Relaxed structures: Sc2HfIn

Superlattices of Sc2HfIn and Sc2HfTl were built with (001) interfaces. Each has n planes of In and then n of Tl, and n was varied. Each stands free: its atoms and lattice relaxed, so the two kinds of layer share one in-plane lattice. The two pure crystals are given unstrained, in the same structure.

Sc2HfIn (P4/mmm), relaxed in HISS:
{"group": "P4/mmm", "cell": {"a": 3.337, "c": 8.259}, "sites": [["Hf", "1c", 0.5, 0.5, 0], ["In", "1d", 0.5, 0.5, 0.5], ["Sc", "2g", 0, 0, 0.2562]]}

Sc4Hf2TlIn (P4/mmm), 1 + 1 superlattice, relaxed in PBEsol:
{"group": "P4/mmm", "cell": {"a": 3.263, "c": 16.63}, "sites": [["Hf", "2h", 0.5, 0.5, 0.2505], ["In", "1d", 0.5, 0.5, 0.5], ["Sc", "2g", 0, 0, 0.124], ["Sc", "2g", 0, 0, 0.3774], ["Tl", "1c", 0.5, 0.5, 0]]}

Sc4Hf2TlIn (P4/mmm), 1 + 1 superlattice, relaxed in HSE06:
{"group": "P4/mmm", "cell": {"a": 3.322, "c": 16.744}, "sites": [["Hf", "2h", 0.5, 0.5, 0.2503], ["In", "1d", 0.5, 0.5, 0.5], ["Sc", "2g", 0, 0, 0.1232], ["Sc", "2g", 0, 0, 0.3781], ["Tl", "1c", 0.5, 0.5, 0]]}

Sc4Hf2TlIn (P4/mmm), 1 + 1 superlattice, relaxed in HISS:
{"group": "P4/mmm", "cell": {"a": 3.364, "c": 16.375}, "sites": [["Hf", "2h", 0.5, 0.5, 0.2504], ["In", "1d", 0.5, 0.5, 0.5], ["Sc", "2g", 0, 0, 0.1227], ["Sc", "2g", 0, 0, 0.3789], ["Tl", "1c", 0.5, 0.5, 0]]}

Sc4Hf2TlIn (P4/mmm), 2 + 2 superlattice, relaxed in r2SCAN:
{"group": "P4/mmm", "cell": {"a": 3.308, "c": 33.507}, "sites": [["Hf", "1c", 0.5, 0.5, 0], ["Hf", "1d", 0.5, 0.5, 0.5], ["Hf", "2h", 0.5, 0.5, 0.2507], ["In", "2h", 0.5, 0.5, 0.3754], ["Sc", "2g", 0, 0, 0.0635], ["Sc", "2g", 0, 0, 0.1873], ["Sc", "2g", 0, 0, 0.3143], ["Sc", "2g", 0, 0, 0.4366], ["Tl", "2h", 0.5, 0.5, 0.1254]]}

Sc4Hf2TlIn (P4/mmm), 2 + 2 superlattice, relaxed in PBEsol:
{"group": "P4/mmm", "cell": {"a": 3.245, "c": 33.609}, "sites": [["Hf", "1c", 0.5, 0.5, 0], ["Hf", "1d", 0.5, 0.5, 0.5], ["Hf", "2h", 0.5, 0.5, 0.2508], ["In", "2h", 0.5, 0.5, 0.3754], ["Sc", "2g", 0, 0, 0.0632], ["Sc", "2g", 0, 0, 0.1877], ["Sc", "2g", 0, 0, 0.314], ["Sc", "2g", 0, 0, 0.4369], ["Tl", "2h", 0.5, 0.5, 0.1254]]}

Sc4Hf2TlIn (P4/mmm), 2 + 2 superlattice, relaxed in HSE06:
{"group": "P4/mmm", "cell": {"a": 3.328, "c": 33.378}, "sites": [["Hf", "1c", 0.5, 0.5, 0], ["Hf", "1d", 0.5, 0.5, 0.5], ["Hf", "2h", 0.5, 0.5, 0.2507], ["In", "2h", 0.5, 0.5, 0.3754], ["Sc", "2g", 0, 0, 0.0636], ["Sc", "2g", 0, 0, 0.1873], ["Sc", "2g", 0, 0, 0.3143], ["Sc", "2g", 0, 0, 0.4366], ["Tl", "2h", 0.5, 0.5, 0.1254]]}

Sc4Hf2TlIn (P4/mmm), 2 + 2 superlattice, relaxed in HISS:
{"group": "P4/mmm", "cell": {"a": 3.366, "c": 32.697}, "sites": [["Hf", "1c", 0.5, 0.5, 0], ["Hf", "1d", 0.5, 0.5, 0.5], ["Hf", "2h", 0.5, 0.5, 0.2509], ["In", "2h", 0.5, 0.5, 0.3756], ["Sc", "2g", 0, 0, 0.0641], ["Sc", "2g", 0, 0, 0.1871], ["Sc", "2g", 0, 0, 0.315], ["Sc", "2g", 0, 0, 0.4362], ["Tl", "2h", 0.5, 0.5, 0.1255]]}

Sc4Hf2TlIn (P4/mmm), 3 + 3 superlattice, relaxed in r2SCAN:
{"group": "P4/mmm", "cell": {"a": 3.308, "c": 50.255}, "sites": [["Hf", "2h", 0.5, 0.5, 0.0836], ["Hf", "2h", 0.5, 0.5, 0.2508], ["Hf", "2h", 0.5, 0.5, 0.4169], ["In", "1d", 0.5, 0.5, 0.5], ["In", "2h", 0.5, 0.5, 0.3339], ["Sc", "2g", 0, 0, 0.0412], ["Sc", "2g", 0, 0, 0.126], ["Sc", "2g", 0, 0, 0.2085], ["Sc", "2g", 0, 0, 0.2932], ["Sc", "2g", 0, 0, 0.3746], ["Sc", "2g", 0, 0, 0.4592], ["Tl", "1c", 0.5, 0.5, 0], ["Tl", "2h", 0.5, 0.5, 0.1672]]}

Sc4Hf2TlIn (P4/mmm), 3 + 3 superlattice, relaxed in PBEsol:
{"group": "P4/mmm", "cell": {"a": 3.245, "c": 50.425}, "sites": [["Hf", "2h", 0.5, 0.5, 0.0836], ["Hf", "2h", 0.5, 0.5, 0.2507], ["Hf", "2h", 0.5, 0.5, 0.4169], ["In", "1d", 0.5, 0.5, 0.5], ["In", "2h", 0.5, 0.5, 0.3339], ["Sc", "2g", 0, 0, 0.0415], ["Sc", "2g", 0, 0, 0.1257], ["Sc", "2g", 0, 0, 0.2087], ["Sc", "2g", 0, 0, 0.2929], ["Sc", "2g", 0, 0, 0.3748], ["Sc", "2g", 0, 0, 0.459], ["Tl", "1c", 0.5, 0.5, 0], ["Tl", "2h", 0.5, 0.5, 0.1672]]}

Sc4Hf2TlIn (P4/mmm), 3 + 3 superlattice, relaxed in HSE06:
{"group": "P4/mmm", "cell": {"a": 3.328, "c": 50.069}, "sites": [["Hf", "2h", 0.5, 0.5, 0.0836], ["Hf", "2h", 0.5, 0.5, 0.2508], ["Hf", "2h", 0.5, 0.5, 0.417], ["In", "1d", 0.5, 0.5, 0.5], ["In", "2h", 0.5, 0.5, 0.3339], ["Sc", "2g", 0, 0, 0.0412], ["Sc", "2g", 0, 0, 0.126], ["Sc", "2g", 0, 0, 0.2085], ["Sc", "2g", 0, 0, 0.2932], ["Sc", "2g", 0, 0, 0.3746], ["Sc", "2g", 0, 0, 0.4593], ["Tl", "1c", 0.5, 0.5, 0], ["Tl", "2h", 0.5, 0.5, 0.1672]]}

Sc4Hf2TlIn (P4/mmm), 3 + 3 superlattice, relaxed in HISS:
{"group": "P4/mmm", "cell": {"a": 3.354, "c": 49.343}, "sites": [["Hf", "2h", 0.5, 0.5, 0.0837], ["Hf", "2h", 0.5, 0.5, 0.2509], ["Hf", "2h", 0.5, 0.5, 0.417], ["In", "1d", 0.5, 0.5, 0.5], ["In", "2h", 0.5, 0.5, 0.334], ["Sc", "2g", 0, 0, 0.041], ["Sc", "2g", 0, 0, 0.1264], ["Sc", "2g", 0, 0, 0.2084], ["Sc", "2g", 0, 0, 0.2937], ["Sc", "2g", 0, 0, 0.3745], ["Sc", "2g", 0, 0, 0.4596], ["Tl", "1c", 0.5, 0.5, 0], ["Tl", "2h", 0.5, 0.5, 0.1674]]}

Sc2HfTl (P4/mmm), relaxed in PBEsol:
{"group": "P4/mmm", "cell": {"a": 3.28, "c": 8.285}, "sites": [["Hf", "1c", 0.5, 0.5, 0], ["Sc", "2g", 0, 0, 0.2526], ["Tl", "1d", 0.5, 0.5, 0.5]]}

Sc2HfTl (P4/mmm), relaxed in HSE06:
{"group": "P4/mmm", "cell": {"a": 3.339, "c": 8.344}, "sites": [["Hf", "1c", 0.5, 0.5, 0], ["Sc", "2g", 0, 0, 0.2543], ["Tl", "1d", 0.5, 0.5, 0.5]]}

Sc2HfTl (P4/mmm), relaxed in HISS:
{"group": "P4/mmm", "cell": {"a": 3.384, "c": 8.152}, "sites": [["Hf", "1c", 0.5, 0.5, 0], ["Sc", "2g", 0, 0, 0.2557], ["Tl", "1d", 0.5, 0.5, 0.5]]}
